Relaxed structures: FeSn2

A uniaxial stress strained FeSn2 along [001]. Positive strain is tensile. The atoms and the rest of the lattice relaxed, so that the only stress is the imposed one.

FeSn2 (Fmmm), spin-polarized, relaxed in PBE (VASP):
{"group": "Fmmm", "cell": {"a": 5.331, "b": 9.27, "c": 9.29}, "sites": [["Fe", "8f", 0.25, 0.25, 0.25], ["Sn", "8h", 0, 0.1623, 0], ["Sn", "8i", 0, 0, 0.3379]]}

FeSn2 (Fmmm), -2% uniaxial strain along [001], spin-polarized, relaxed in PBE (VASP):
{"group": "Fmmm", "cell": {"a": 5.224, "b": 9.309, "c": 9.328}, "sites": [["Fe", "8f", 0.25, 0.25, 0.25], ["Sn", "8h", 0, 0.1618, 0.5], ["Sn", "8i", 0, 0, 0.1617]]}

FeSn2 (Fmmm), -1% uniaxial strain along [001], spin-polarized, relaxed in PBE (VASP):
{"group": "Fmmm", "cell": {"a": 5.277, "b": 9.289, "c": 9.309}, "sites": [["Fe", "8f", 0.25, 0.25, 0.25], ["Sn", "8h", 0, 0.162, 0], ["Sn", "8i", 0, 0, 0.3381]]}

FeSn2 (Fmmm), +1% uniaxial strain along [001], spin-polarized, relaxed in PBE (VASP):
{"group": "Fmmm", "cell": {"a": 5.384, "b": 9.251, "c": 9.273}, "sites": [["Fe", "8f", 0.25, 0.25, 0.25], ["Sn", "8h", 0, 0.1626, 0], ["Sn", "8i", 0, 0, 0.3377]]}

FeSn2 (Fmmm), +2% uniaxial strain along [001], spin-polarized, relaxed in PBE (VASP):
{"group": "Fmmm", "cell": {"a": 5.437, "b": 9.234, "c": 9.256}, "sites": [["Fe", "8f", 0.25, 0.25, 0.25], ["Sn", "8h", 0, 0.1629, 0.5], ["Sn", "8i", 0, 0, 0.1625]]}

FeSn2 (Fmmm), +2% uniaxial strain along [001], other dimensions held, spin-polarized, relaxed in PBE (VASP):
{"group": "Fmmm", "cell": {"a": 5.437, "b": 9.269, "c": 9.29}, "sites": [["Fe", "8f", 0.25, 0.25, 0.25], ["Sn", "8h", 0, 0.1628, 0.5], ["Sn", "8i", 0, 0, 0.1625]]}
